Crystal record: CuRuI6 (C2/m)

CuRuI6 was modelled from CuIrCl6 (C2/m) by replacing Cl by I, then replacing Ir by Ru.

Method
Structure relaxed by r2SCAN+D3(BJ) in the program VASP. Relaxed separately: rev-vdW-DF2 (VASP).

Computing times, on virtual CPUs of a shared AMD EPYC server
Method | k-points | One run
r2SCAN+D3(BJ) (VASP) | 7×7×6 | 8.2 min on 16 CPUs
rev-vdW-DF2 (VASP) | 7×7×6 | 4.4 min on 12 CPUs
One run is the wall time to compute the 8-atom cell from scratch, at fixed geometry with those k-points, plus any analysis of its bands, orbitals and charges, which differs between methods.

The formation energy's elemental references include the I2 molecule. The density of states is a broadened average over interpolated bands, and can be 20% or more from the value at the Fermi level itself.

Properties
Method | Formation energy (eV/atom) | Volume per atom (Å³) | Density of states at E_F (states/eV per atom)
r2SCAN+D3(BJ) | −0.336 | 32.04 | 1.01
rev-vdW-DF2 | −0.367 | 31.42 | 1.10

It has no band gap in r2SCAN+D3(BJ), and the states at the Fermi level are mainly I p and Ru d. PBEsol+DMFT in the program w2dynamics has no result, as it moved more charge than its fixed density allows.

Structure
Monoclinic, C2/m (No. 12), with a = 7.077 Å, b = 11.276 Å, c = 7.049 Å, β = 114.3°
I 4i (0.716, 0, 0.269), 8j (0.239, 0.1607, 0.245)
Cu 2a (0, 0, 0)
Ru 2d (0, 1/2, 1/2)